Crystal record: Li2AlInI6 (Fm-3m)

This crystal was modelled from Li2ScInI6 (Fm-3m; itself made from K2ScInI6 by substitution) by replacing Sc by Al.

VASP relaxed the cell in PBE, with PBE PAW potentials (Li_sv, Al, In_d, I), a 520 eV cutoff, Gaussian smearing of 0.02 eV. A copy was also relaxed with the machine-learned potential PET-OMat-S.

Computing times, on virtual CPUs of a shared server
Method | k-points | One run
PBE (VASP) | 4×4×4 | 3.8 min on 1 CPU
PET-OMat-S | n/a | 1 s on 1 CPU
One run is the wall time to compute the 10-atom cell from scratch, at fixed geometry with those k-points, plus any analysis of its bands, orbitals and charges, which differs between methods.

A machine-learned potential finds that this structure, once disturbed, distorts and gains at least 281 meV per atom. Spin-orbit coupling is left out of the properties listed below, though the crystal holds I. The formation energy's elemental references include the I2 molecule.

data_Li2AlInI6
_symmetry_space_group_name_H-M 'Fm-3m'
_symmetry_Int_Tables_number 225
_cell_length_a 11.967
_cell_length_b 11.967
_cell_length_c 11.967
_cell_angle_alpha 90
_cell_angle_beta 90
_cell_angle_gamma 90
loop_
_atom_site_label
_atom_site_fract_x
_atom_site_fract_y
_atom_site_fract_z
Li1 0.25 0.25 0.25
Al1 0 0 0
In1 0 0 0.5
I1 0 0 0.2319

Al has 6 I at 2.78 Å; In has 6 I at 3.21 Å.

Property | Method and value
Band gap (eV) | PBE gives 0.73
Formation energy (eV/atom) | PBE gives −0.644, PET-OMat-S gives −0.651
Volume per atom (Å³) | PBE gives 42.84, PET-OMat-S gives 43.11

In PBE the gap is indirect; the valence edge is mainly I p and In s.

At 0 K, PET-OMat-S finds it unstable, with imaginary vibration at the zone centre (down to 160i cm⁻¹).